Trigonal Sn5Se3Te2 from first principles

Sn5Se3Te2 was built from Ge5Se3Te2 (R-3m; itself made from GeSe by substitution) by replacing Ge by Sn.

VASP relaxed the cell in r2SCAN, with PBE PAW potentials (Se, Sn_d, Te), a 500 eV cutoff, Gaussian smearing of 0.1 eV. A copy was also relaxed with PBEsol (VASP) and the machine-learned potential MACE-MPA-0.

Computing times, on virtual CPUs of a shared AMD EPYC server
Method | k-points | One run
r2SCAN (VASP) | 9×9×9 | 3.7 min on 16 CPUs
PBEsol (VASP) | 9×9×9 | 3.5 min on 8 CPUs
MS2 (VASP) | 9×9×9 | 56 min on 2 CPUs
MACE-MPA-0 | n/a | under 1 s on 1 CPU
One run is the wall time to compute the 10-atom cell from scratch, at fixed geometry with those k-points, plus any analysis of its bands, orbitals and charges, which differs between methods.

The crystal is trigonal (R-3m). Its primitive cell in POSCAR format:
Sn5Se3Te2
1.0
-4.359 0 0
2.1795 -3.775 0
2.1795 1.2583 17.7371
Sn Se Te
5 3 2
Direct
0.2069 0.6035 0.8104
0.3964 0.1982 0.5946
0.6036 0.8018 0.4054
0.7931 0.3965 0.1896
0 0 0
0 0.5 0.5
0.3967 0.6984 0.0951
0.6033 0.3016 0.9049
0.8016 0.9008 0.7024
0.1984 0.0992 0.2976

Method | Formation energy (eV/atom) | Volume per atom (Å³) | Bulk modulus (GPa)
r2SCAN | −0.344 | 29.19 | n/a
PBEsol | −0.380 | 28.13 | n/a
MACE-MPA-0 | −0.382 | 29.56 | 43

It has no band gap in r2SCAN.

At 0 K, MACE-MPA-0 finds no imaginary vibration in a supercell of 40 atoms.